Relaxed structures: La2SeSTe4

Sheets with different numbers of (001) layers were taken from layered La2SeSTe4, stacked as in the bulk. Indices refer to the conventional cell of the ordered crystal (Amm2). Each sheet stands free in vacuum, and its atoms and in-plane lattice relaxed.

La2SeSTe4 (Amm2), relaxed in rVV10:
{"group": "Amm2", "cell": {"a": 4.337, "b": 4.364, "c": 25.761}, "sites": [["La", "2a", 0, 0, 0.0015], ["La", "2b", 0.5, 0, 0.362], ["S", "2b", 0.5, 0, 0.4767], ["Se", "2a", 0, 0, 0.8849], ["Te", "2a", 0, 0, 0.2547], ["Te", "2a", 0, 0, 0.607], ["Te", "2b", 0.5, 0, 0.1073], ["Te", "2b", 0.5, 0, 0.7551]]}

A sheet of La2SeSTe4 (Amm2), 1 layer, relaxed in r2SCAN+D3(BJ):
8
Lattice="4.2979 0 0 0 4.2979 0 0 0 22.0853" pbc="T T F"
Te 2.149 0 6.559
Te 0 2.149 6.559
La 0 0 9.239
S 2.149 2.149 9.879
Se 0 0 12.214
La 2.149 2.149 12.812
Te 2.149 0 15.525
Te 0 2.149 15.525

A sheet of La2SeSTe4 (Amm2), 1 layer, relaxed in rVV10:
8
Lattice="4.3598 0 0 0 4.3601 0 0 0 22.0853" pbc="T T F"
Te 2.18 0 6.509
Te 0 2.18 6.509
La 0 0 9.229
S 2.18 2.18 9.864
Se 0 0 12.231
La 2.18 2.18 12.818
Te 2.18 0 15.575
Te 0 2.18 15.575

A sheet of La2SeSTe4 (Amm2), 2 layers, relaxed in r2SCAN+D3(BJ):
16
Lattice="4.2936 0 0 0 4.294 0 0 0 34.9659" pbc="T T F"
Te 2.147 0 6.641
Te 0 2.147 6.641
La 0 0 9.326
S 2.147 2.147 9.962
Se 0 0 12.298
La 2.147 2.147 12.901
Te 2.147 0 15.608
Te 0 2.147 15.607
Te 0 0 19.357
Te 2.147 2.147 19.356
La 2.147 0 22.032
S 0 2.147 22.676
Se 2.147 0 25.01
La 0 2.147 25.604
Te 0 0 28.323
Te 2.147 2.147 28.323

A sheet of La2SeSTe4 (Amm2), 2 layers, relaxed in rVV10:
16
Lattice="4.3589 0 0 0 4.3593 0 0 0 34.9659" pbc="T T F"
Te 2.179 0 6.512
Te 0 2.18 6.512
La 0 0 9.236
S 2.179 2.18 9.869
Se 0 0 12.235
La 2.179 2.18 12.827
Te 2.179 0 15.582
Te 0 2.18 15.58
Te 0 0 19.384
Te 2.179 2.18 19.383
La 2.179 0 22.101
S 0 2.18 22.742
Se 2.179 0 25.106
La 0 2.18 25.691
Te 0 0 28.452
Te 2.179 2.18 28.452
